Computed properties of Pt7ZnCu (P312)

This crystal was built from Pt7Cu2 (P-31m) by replacing 50% of the Cu by Zn in an ordered pattern.

How was it computed?
We optimised the atoms and lattice with plane-wave r2SCAN in our DFT code, keeping the symmetry. For comparison we relaxed it with the hybrid HSE06 (our DFT code) and PBEsol (our DFT code).

Computing times, on virtual CPUs of a shared AMD EPYC server
Method | k-points | One run
r2SCAN (our DFT code) | 8×8×5 | 96 s on 1 CPU
PBEsol (our DFT code) | 8×8×5 | 52 s on 1 CPU
MS2 (GPAW) | 8×8×5 | not given
HSEsol (our DFT code) | 8×8×5 | 72 s on 8 CPUs
HSE06 (our DFT code) | 8×8×5 | 92 s on 8 CPUs
One run is the wall time to compute the 9-atom cell from scratch, at fixed geometry with those k-points, plus any analysis of its bands, orbitals and charges, which differs between methods.

HSE06 tends to make a metal's bands too wide and its moments too large, so a GGA is often nearer to measurement. The density of states is a broadened average over interpolated bands, and can be 20% or more from the value at the Fermi level itself.

What does the calculation predict?
Property | Method and value
Formation energy (eV/atom) | r2SCAN gives −0.221, HSE06 gives −0.269, PBEsol gives −0.192
Volume per atom (Å³) | r2SCAN gives 14.71, HSE06 gives 14.64, PBEsol gives 14.47
Bulk modulus (GPa) | r2SCAN gives 244, HSE06 gives 242, PBEsol gives 257
Density of states within 0.4 eV of E_F (states/eV per atom) | r2SCAN gives 0.79, HSE06 gives 0.59, PBEsol gives 0.85
Shear modulus (GPa) | r2SCAN gives 78, HSE06 gives 79, PBEsol gives 85
Debye temperature from elasticity (K) | r2SCAN gives 278, HSE06 gives 280, PBEsol gives 290

It has no band gap in r2SCAN, and the states at the Fermi level are mainly Pt d. It has none in HSEsol or HSE06 either.

What is known of its stability?
At 0 K, PBEsol finds no imaginary vibration at the zone centre. Its r2SCAN energy of mixing from Pt7Cu2 and Pt7Zn2 in the P-31m structure is −14 meV/atom.

Where are the atoms?
data_Pt7ZnCu
_symmetry_space_group_name_H-M 'P312'
_symmetry_Int_Tables_number 149
_cell_length_a 4.76
_cell_length_b 4.76
_cell_length_c 6.745
_cell_angle_alpha 90
_cell_angle_beta 90
_cell_angle_gamma 120
loop_
_atom_site_label
_atom_site_fract_x
_atom_site_fract_y
_atom_site_fract_z
Zn1 0.3333 0.6667 0
Cu1 0.6667 0.3333 0
Pt1 0 0 0
Pt2 0.3357 0.0004 0.3238